Relaxed structures: RhCu

In RhCu, every Cu atom was replaced by Ru or Ag. Each began in the structure of RhCu, and the atoms and the lattice relaxed within its symmetry.

RhRu (P3m1), relaxed in PBEsol (our DFT code):
{"group": "P3m1", "cell": {"a": 2.678, "c": 8.657}, "sites": [["Rh", "1a", 0, 0, 0.0054], ["Rh", "1c", "2/3", "1/3", 0.7476], ["Ru", "1a", 0, 0, 0.4946], ["Ru", "1b", "1/3", "2/3", 0.2524]]}

RhRu (P3m1), relaxed in LDA (VASP):
{"group": "P3m1", "cell": {"a": 2.661, "c": 8.598}, "sites": [["Rh", "1a", 0, 0, 0.0053], ["Rh", "1c", "2/3", "1/3", 0.7476], ["Ru", "1a", 0, 0, 0.4947], ["Ru", "1b", "1/3", "2/3", 0.2524]]}

RhRu (P3m1), relaxed in r2SCAN (our DFT code):
{"group": "P3m1", "cell": {"a": 2.691, "c": 8.698}, "sites": [["Rh", "1a", 0, 0, 0.0059], ["Rh", "1c", "2/3", "1/3", 0.7474], ["Ru", "1a", 0, 0, 0.4941], ["Ru", "1b", "1/3", "2/3", 0.2527]]}

RhAg (P3m1), relaxed in PBEsol (our DFT code):
{"group": "P3m1", "cell": {"a": 2.746, "c": 9.189}, "sites": [["Ag", "1a", 0, 0, 0.5068], ["Ag", "1b", "1/3", "2/3", 0.2432], ["Rh", "1a", 0, 0, 0.9876], ["Rh", "1c", "2/3", "1/3", 0.7624]]}

RhAg (P3m1), relaxed in LDA (VASP):
{"group": "P3m1", "cell": {"a": 2.721, "c": 9.1}, "sites": [["Ag", "1a", 0, 0, 0.5062], ["Ag", "1b", "1/3", "2/3", 0.2438], ["Rh", "1a", 0, 0, 0.9881], ["Rh", "1c", "2/3", "1/3", 0.762]]}

RhAg (P3m1), relaxed in r2SCAN (our DFT code):
{"group": "P3m1", "cell": {"a": 2.767, "c": 9.282}, "sites": [["Ag", "1a", 0, 0, 0.5075], ["Ag", "1b", "1/3", "2/3", 0.2425], ["Rh", "1a", 0, 0, 0.9865], ["Rh", "1c", "2/3", "1/3", 0.7635]]}

RhRu (P3m1), held on the lattice of RhCu, relaxed in PBEsol (our DFT code):
{"group": "P3m1", "cell": {"a": 2.632, "c": 8.425}, "sites": [["Rh", "1a", 0, 0, 0.0042], ["Rh", "1c", "2/3", "1/3", 0.7483], ["Ru", "1a", 0, 0, 0.4958], ["Ru", "1b", "1/3", "2/3", 0.2517]]}

RhRu (P3m1), held on the lattice of RhCu, relaxed in LDA (VASP):
{"group": "P3m1", "cell": {"a": 2.612, "c": 8.347}, "sites": [["Rh", "1a", 0, 0, 0.0041], ["Rh", "1c", "2/3", "1/3", 0.7484], ["Ru", "1a", 0, 0, 0.4959], ["Ru", "1b", "1/3", "2/3", 0.2517]]}

RhRu (P3m1), held on the lattice of RhCu, relaxed in r2SCAN (our DFT code):
{"group": "P3m1", "cell": {"a": 2.645, "c": 8.463}, "sites": [["Rh", "1a", 0, 0, 0.0045], ["Rh", "1c", "2/3", "1/3", 0.7481], ["Ru", "1a", 0, 0, 0.4954], ["Ru", "1b", "1/3", "2/3", 0.2519]]}
